Crystal record: LiVSSe (Cm)

The starting structure is that of LiVS2 (P-3m1), with 1/2 of the S replaced by Se in one ordered arrangement.

Method
Quantum ESPRESSO relaxed the cell in PBE, with GBRV 1.5 ultrasoft PBE pseudopotentials, cutoffs of 40 Ry for the orbitals and 320 Ry for the density, and Gaussian smearing of 0.1 eV. That geometry also served for LAK (VASP). A copy was also relaxed with the machine-learned potential MACE-MPA-0.

Computing times, on virtual CPUs of a shared server
Method | k-points | One run
PBE (Quantum ESPRESSO) | 11×7×11 | 5.1 min on 16 CPUs
LAK (VASP) | 11×7×11 | not given
MACE-MPA-0 | n/a | under 1 s on 1 CPU
One run is the wall time to compute the 8-atom cell from scratch, at fixed geometry with those k-points, plus any analysis of its bands, orbitals and charges, which differs between methods.

A machine-learned potential finds that this structure, once disturbed, distorts and gains at least 26 meV per atom. The relaxed crystal lies within 0.1 Å of the higher symmetry P3m1. In a test of crystals so near a higher symmetry, about one in twenty had stopped over 1 meV per atom short of its minimum. The density of states is a broadened average over interpolated bands, and can be 20% or more from the value at the Fermi level itself. The formation energy's elemental references include the S8 molecule. Bulk LiVSSe was computed with one antiparallel order, which can lower its symmetry. At its relaxed geometry under PBE, the parallel order ends about 75 meV per magnetic atom higher, and no other order was tried.

Structure
Monoclinic, Cm (No. 8), with a = 6.095 Å, b = 3.487 Å, c = 6.310 Å, β = 90.2°
Li 2a (0.000, 0, 0.516)
S 2a (0.334, 0, 0.767)
V 2a (0.000, 0, 0.985)
Se 2a (0.666, 0, 0.231)

Properties
Band gap (eV): PBE gives 0.00, LAK gives 0.21
Formation energy (eV/atom): PBE gives −1.013, MACE-MPA-0 gives −0.976
Volume per atom (Å³): PBE gives 16.76, MACE-MPA-0 gives 17.13
Density of states within 0.4 eV of E_F (states/eV per atom): PBE gives 0.65

It has no band gap in PBE, and the states at the Fermi level are mainly V d.

Stability
At 0 K, MACE-MPA-0 finds it unstable, with imaginary vibration at the zone centre (down to 89i cm⁻¹).